Crystal record: LiRhSe2 (P-3m1)

The starting structure is a calculated one from the Open Quantum Materials Database.

Method
The geometry is from r2SCAN (VASP, 520 eV cutoff) under symmetry constraints. Single-point runs followed with the hybrid HSE06 (VASP).

Computing times, on virtual CPUs of a shared Intel Xeon server
Method | k-points | One run
r2SCAN (VASP) | 10×10×6 | not given
MS2 (GPAW) | 10×10×6 | 1.8 min on 2 CPUs
HSE06 (VASP) | 5×5×3 | not given
HSEsol (VASP) | 5×5×3 | not given
PBEsol+DMFT (w2dynamics) | 14×14×8 | not given
One run is the wall time to compute the 4-atom cell from scratch, at fixed geometry with those k-points, plus any analysis of its bands, orbitals and charges, which differs between methods. DMFT's k-points and times are for primitive cells, which can have fewer atoms, and one run covers its bands and all the iterations of its loop.

A mobility here is the drift mobility that phonons alone allow, with no impurities, defects or alloy disorder; a Hall mobility can be 0.6 to 2 times that. It is from the Boltzmann equation at the r2SCAN geometry, with bands fitted to a separate HSE06 run and spin–orbit coupling added. The phonons and couplings are PBEsol's, as the program for them takes no meta-GGA. The phonons are adjusted to match the speeds of sound and zone-centre vibrations of r2SCAN (VASP), and PBEsol's permittivity is lowered by a rule tuned to measured ones. In tests with r2SCAN the mobility was 0.7 to 1.2 times the highest measured one for the purest crystals (Si, Ge, GaAs and InP). Across 33 crystals this ratio was typically 1.3, as it was with PBEsol, and between 0.8 and 5 in four cases out of five. A change of under about 10% can be numerical. For electrons, two kinds of valley lie so close in energy that HSE06's usual error could change the mobility greatly.

Structure
The crystal is trigonal, P-3m1 (No. 164), with a = 3.754 Å, c = 5.891 Å. Its sites are Li 1a (0, 0, 0); Se 2d (1/3, 2/3, 0.283); Rh 1b (0, 0, 1/2).

Properties
Band gap (eV): r2SCAN gives 0.77, HSE06 gives 1.34
Formation energy (eV/atom): r2SCAN gives −0.878
Volume per atom (Å³): r2SCAN gives 17.98
Electron mobility at 300 K (mean over directions), in cm²/(V s): r2SCAN gives 85

In r2SCAN the gap is indirect; the valence edge is mainly Se p and Rh d; the conduction edge is mainly Rh d. LDA+SOC in the program GPAW disagrees on the band gap, giving 0.37 eV. PBEsol in the program Quantum ESPRESSO disagrees on the band gap, giving 0.37 eV. Dynamical mean-field theory (PBEsol+DMFT in w2dynamics; U = 4.5 eV and J = 0.67 eV on Rh d; a static U of 3 eV on Se p) describes the paramagnet at 600 K. Such results depend on U and J, and a gap is typically 0.6 eV off. The paramagnet is an insulator, whose states are 32% Rh d just below the gap and 48% just above. It has a gap of about 0.8 eV and no large unscreened d moment.

Stability
At 0 K, r2SCAN finds no imaginary vibration at the zone centre.